Trigonal La2Au4AgPb from first principles

La2Au4AgPb was derived from La2Au4AgGa (R-3m; itself made from LaAu2Hg by substitution) by replacing Ga by Pb.

How was it computed?
PBE: plane-wave DFT (VASP), gave the structure
MACE-MPA-0: machine-learned potential, relaxed for itself

Computing times, on virtual CPUs of a shared server
Method | k-points | One run
PBE (VASP) | 8×8×8 | 2.6 min on 4 CPUs
r2SCAN (VASP) | 8×8×8 | 17 min on 4 CPUs
MACE-MPA-0 | n/a | under 1 s on 1 CPU
One run is the wall time to compute the 8-atom cell from scratch, at fixed geometry with those k-points, plus any analysis of its bands, orbitals and charges, which differs between methods.

A machine-learned potential finds that this structure, once disturbed, distorts and gains at least 10 meV per atom. The density of states is a broadened average over interpolated bands, and can be 20% or more from the value at the Fermi level itself.

Where are the atoms?
The crystal is trigonal (R-3m). Its primitive cell in JSON:
{"lattice_angstrom": [[-5.1255, 0.0, 0.0], [2.5627, -4.4388, 0.0], [2.5627, 1.4796, 8.4038]], "species": ["Pb", "Ag", "La", "La", "Au", "Au", "Au", "Au"], "fractional": [[0.0, 0.5, 0.5], [0.0, 0.0, 0.0], [0.4986, 0.2493, 0.7479], [0.5014, 0.7507, 0.2521], [0.2581, 0.6291, 0.8872], [0.7419, 0.3709, 0.1128], [0.2397, 0.1198, 0.3595], [0.7603, 0.8802, 0.6405]]}

What is known of its stability?
At 0 K, MACE-MPA-0 finds no imaginary vibration in a supercell of 64 atoms.

What does the calculation predict?
Property | PBE | MACE-MPA-0
Formation energy (eV/atom) | −0.626 | −0.633
Volume per atom (Å³) | 23.90 | 24.12
Bulk modulus (GPa) | n/a | 67
Density of states at E_F (states/eV per atom) | 0.40 | n/a

It has no band gap in PBE.